Relaxed structures: TaMo3Se8

Biaxial strain was applied to TaMo3Se8 in the (010) plane. Positive strain is tensile. Indices refer to the conventional cell of the ordered crystal (Imm2). On the hexagonal axes of the simpler crystal in which Mo and Ta aren't told apart, (010) is of the type {0001}. The atoms and the rest of the lattice relaxed, so that the only stress is the imposed one.

TaMo3Se8 (Imm2), -1% biaxial strain in the (010) plane, relaxed in PBE+D3(BJ) (VASP):
{"group": "Imm2", "cell": {"a": 3.285, "b": 25.312, "c": 5.694}, "sites": [["Mo", "2b", 0, 0.5, 0.3337], ["Mo", "4d", 0, 0.25, 0.6665], ["Se", "4d", 0, 0.0667, 0.6703], ["Se", "4d", 0, 0.184, 0.3331], ["Se", "4d", 0, 0.316, 0.3334], ["Se", "4d", 0, 0.4324, 0.6635], ["Ta", "2a", 0, 0, 0.3325]]}

TaMo3Se8 (Imm2), -0.5% biaxial strain in the (010) plane, relaxed in PBE+D3(BJ) (VASP):
{"group": "Imm2", "cell": {"a": 3.302, "b": 25.259, "c": 5.723}, "sites": [["Mo", "2b", 0, 0.5, 0.6662], ["Mo", "4d", 0, 0.25, 0.3335], ["Se", "4d", 0, 0.0666, 0.3296], ["Se", "4d", 0, 0.1841, 0.6669], ["Se", "4d", 0, 0.3159, 0.6666], ["Se", "4d", 0, 0.4325, 0.3365], ["Ta", "2a", 0, 0, 0.6675]]}

TaMo3Se8 (Imm2), +0.5% biaxial strain in the (010) plane, relaxed in PBE+D3(BJ) (VASP):
{"group": "Imm2", "cell": {"a": 3.335, "b": 25.153, "c": 5.78}, "sites": [["Mo", "2b", 0, 0.5, 0.334], ["Mo", "4d", 0, 0.25, 0.6665], ["Se", "4d", 0, 0.0664, 0.6705], ["Se", "4d", 0, 0.1843, 0.3331], ["Se", "4d", 0, 0.3157, 0.3333], ["Se", "4d", 0, 0.4327, 0.6634], ["Ta", "2a", 0, 0, 0.3323]]}

TaMo3Se8 (Imm2), +1% biaxial strain in the (010) plane, relaxed in PBE+D3(BJ) (VASP):
{"group": "Imm2", "cell": {"a": 3.351, "b": 25.1, "c": 5.809}, "sites": [["Mo", "2b", 0, 0.5, 0.6659], ["Mo", "4d", 0, 0.25, 0.3335], ["Se", "4d", 0, 0.0662, 0.3295], ["Se", "4d", 0, 0.1844, 0.6669], ["Se", "4d", 0, 0.3156, 0.6667], ["Se", "4d", 0, 0.4328, 0.3366], ["Ta", "2a", 0, 0, 0.6678]]}

TaMo3Se8 (Imm2), +1% biaxial strain in the (010) plane, other dimensions held, relaxed in PBE+D3(BJ) (VASP):
{"group": "Imm2", "cell": {"a": 3.351, "b": 25.206, "c": 5.809}, "sites": [["Mo", "2b", 0, 0.5, 0.6659], ["Mo", "4d", 0, 0.25, 0.3335], ["Se", "4d", 0, 0.066, 0.3295], ["Se", "4d", 0, 0.1846, 0.6669], ["Se", "4d", 0, 0.3154, 0.6666], ["Se", "4d", 0, 0.4331, 0.3366], ["Ta", "2a", 0, 0, 0.6679]]}
